Relaxed structures: Ge5SSe2Te2

In Ge5SSe2Te2, every Ge atom was replaced by Zn or Cd. Each began in the structure of Ge5SSe2Te2, and the atoms and the lattice relaxed within its symmetry.

Ge5SSe2Te2 (R3m), relaxed in PBEsol (our DFT code):
{"group": "R3m", "cell": {"a": 3.992, "c": 49.945}, "sites": [["Ge", "3a", 0, 0, 0.2], ["Ge", "3a", 0, 0, 0.3958], ["Ge", "3a", 0, 0, 0.5921], ["Ge", "3a", 0, 0, 0.802], ["Ge", "3a", 0, 0, 0.9982], ["S", "3a", 0, 0, 0.9015], ["Se", "3a", 0, 0, 0.5058], ["Se", "3a", 0, 0, 0.7019], ["Te", "3a", 0, 0, 0.1032], ["Te", "3a", 0, 0, 0.2995]]}

Ge5SSe2Te2 (R3m), relaxed in r2SCAN (our DFT code):
{"group": "R3m", "cell": {"a": 4.001, "c": 53.798}, "sites": [["Ge", "3a", 0, 0, 0.1982], ["Ge", "3a", 0, 0, 0.3945], ["Ge", "3a", 0, 0, 0.5915], ["Ge", "3a", 0, 0, 0.7993], ["Ge", "3a", 0, 0, 0.9961], ["S", "3a", 0, 0, 0.904], ["Se", "3a", 0, 0, 0.5074], ["Se", "3a", 0, 0, 0.704], ["Te", "3a", 0, 0, 0.1041], ["Te", "3a", 0, 0, 0.301]]}

Ge5SSe2Te2 (R3m), relaxed in HSE06 (our DFT code):
{"group": "R3m", "cell": {"a": 4.0, "c": 52.939}, "sites": [["Ge", "3a", 0, 0, 0.1983], ["Ge", "3a", 0, 0, 0.3947], ["Ge", "3a", 0, 0, 0.5916], ["Ge", "3a", 0, 0, 0.7998], ["Ge", "3a", 0, 0, 0.9967], ["S", "3a", 0, 0, 0.9036], ["Se", "3a", 0, 0, 0.5069], ["Se", "3a", 0, 0, 0.7036], ["Te", "3a", 0, 0, 0.1039], ["Te", "3a", 0, 0, 0.3009]]}

Ge5SSe2Te2 (R3m), relaxed in LDA (SIESTA):
{"group": "R3m", "cell": {"a": 3.999, "c": 49.7}, "sites": [["Ge", "3a", 0, 0, 0.0017], ["Ge", "3a", 0, 0, 0.1978], ["Ge", "3a", 0, 0, 0.4077], ["Ge", "3a", 0, 0, 0.6038], ["Ge", "3a", 0, 0, 0.7995], ["S", "3a", 0, 0, 0.0989], ["Se", "3a", 0, 0, 0.2983], ["Se", "3a", 0, 0, 0.4943], ["Te", "3a", 0, 0, 0.7009], ["Te", "3a", 0, 0, 0.897]]}

Zn5SSe2Te2 (R3m), unstable to distortion according to a learned potential, relaxed in PBEsol (our DFT code):
{"group": "R3m", "cell": {"a": 3.763, "c": 47.628}, "sites": [["S", "3a", 0, 0, 0.1016], ["Se", "3a", 0, 0, 0.3004], ["Se", "3a", 0, 0, 0.4967], ["Te", "3a", 0, 0, 0.7022], ["Te", "3a", 0, 0, 0.8985], ["Zn", "3a", 0, 0, 0.1938], ["Zn", "3a", 0, 0, 0.4075], ["Zn", "3a", 0, 0, 0.6026], ["Zn", "3a", 0, 0, 0.7981], ["Zn", "3a", 0, 0, 0.9986]]}

Zn5SSe2Te2 (R3m), unstable to distortion according to a learned potential, relaxed in r2SCAN (our DFT code):
{"group": "R3m", "cell": {"a": 3.811, "c": 47.858}, "sites": [["S", "3a", 0, 0, 0.1016], ["Se", "3a", 0, 0, 0.3004], ["Se", "3a", 0, 0, 0.4968], ["Te", "3a", 0, 0, 0.7022], ["Te", "3a", 0, 0, 0.8986], ["Zn", "3a", 0, 0, 0.1942], ["Zn", "3a", 0, 0, 0.4069], ["Zn", "3a", 0, 0, 0.6024], ["Zn", "3a", 0, 0, 0.7982], ["Zn", "3a", 0, 0, 0.9987]]}

Zn5SSe2Te2 (R3m), unstable to distortion according to a learned potential, relaxed in HSE06 (our DFT code):
{"group": "R3m", "cell": {"a": 3.822, "c": 47.955}, "sites": [["S", "3a", 0, 0, 0.8984], ["Se", "3a", 0, 0, 0.5033], ["Se", "3a", 0, 0, 0.6996], ["Te", "3a", 0, 0, 0.1015], ["Te", "3a", 0, 0, 0.2978], ["Zn", "3a", 0, 0, 0.0013], ["Zn", "3a", 0, 0, 0.2018], ["Zn", "3a", 0, 0, 0.3976], ["Zn", "3a", 0, 0, 0.5933], ["Zn", "3a", 0, 0, 0.8056]]}

Zn5SSe2Te2 (R3m), unstable to distortion according to a learned potential, relaxed in LDA (SIESTA):
{"group": "R3m", "cell": {"a": 3.727, "c": 46.887}, "sites": [["S", "3a", 0, 0, 0.8983], ["Se", "3a", 0, 0, 0.5032], ["Se", "3a", 0, 0, 0.6995], ["Te", "3a", 0, 0, 0.1015], ["Te", "3a", 0, 0, 0.2976], ["Zn", "3a", 0, 0, 0.0012], ["Zn", "3a", 0, 0, 0.2023], ["Zn", "3a", 0, 0, 0.3976], ["Zn", "3a", 0, 0, 0.5927], ["Zn", "3a", 0, 0, 0.806]]}

Cd5SSe2Te2 (R3m), unstable to distortion according to a learned potential, relaxed in PBEsol (our DFT code) (doubtful):
{"group": "R3m", "cell": {"a": 4.022, "c": 50.471}, "sites": [["Cd", "3a", 0, 0, 0.001], ["Cd", "3a", 0, 0, 0.2019], ["Cd", "3a", 0, 0, 0.3979], ["Cd", "3a", 0, 0, 0.5937], ["Cd", "3a", 0, 0, 0.8053], ["S", "3a", 0, 0, 0.8983], ["Se", "3a", 0, 0, 0.5032], ["Se", "3a", 0, 0, 0.6995], ["Te", "3a", 0, 0, 0.1014], ["Te", "3a", 0, 0, 0.2976]]}

Cd5SSe2Te2 (R3m), unstable to distortion according to a learned potential, relaxed in r2SCAN (our DFT code):
{"group": "R3m", "cell": {"a": 4.093, "c": 50.504}, "sites": [["Cd", "3a", 0, 0, 0.1953], ["Cd", "3a", 0, 0, 0.4056], ["Cd", "3a", 0, 0, 0.6018], ["Cd", "3a", 0, 0, 0.7982], ["Cd", "3a", 0, 0, 0.9992], ["S", "3a", 0, 0, 0.1018], ["Se", "3a", 0, 0, 0.3005], ["Se", "3a", 0, 0, 0.4968], ["Te", "3a", 0, 0, 0.7023], ["Te", "3a", 0, 0, 0.8986]]}

Cd5SSe2Te2 (R3m), unstable to distortion according to a learned potential, relaxed in HSE06 (our DFT code):
{"group": "R3m", "cell": {"a": 4.095, "c": 50.406}, "sites": [["Cd", "3a", 0, 0, 0.1955], ["Cd", "3a", 0, 0, 0.4054], ["Cd", "3a", 0, 0, 0.6017], ["Cd", "3a", 0, 0, 0.7982], ["Cd", "3a", 0, 0, 0.9992], ["S", "3a", 0, 0, 0.1018], ["Se", "3a", 0, 0, 0.3005], ["Se", "3a", 0, 0, 0.4968], ["Te", "3a", 0, 0, 0.7023], ["Te", "3a", 0, 0, 0.8987]]}

Cd5SSe2Te2 (R3m), unstable to distortion according to a learned potential, relaxed in LDA (SIESTA):
{"group": "R3m", "cell": {"a": 3.981, "c": 49.555}, "sites": [["Cd", "3a", 0, 0, 0.0007], ["Cd", "3a", 0, 0, 0.2023], ["Cd", "3a", 0, 0, 0.3981], ["Cd", "3a", 0, 0, 0.5936], ["Cd", "3a", 0, 0, 0.8052], ["S", "3a", 0, 0, 0.8982], ["Se", "3a", 0, 0, 0.5034], ["Se", "3a", 0, 0, 0.6995], ["Te", "3a", 0, 0, 0.1015], ["Te", "3a", 0, 0, 0.2976]]}
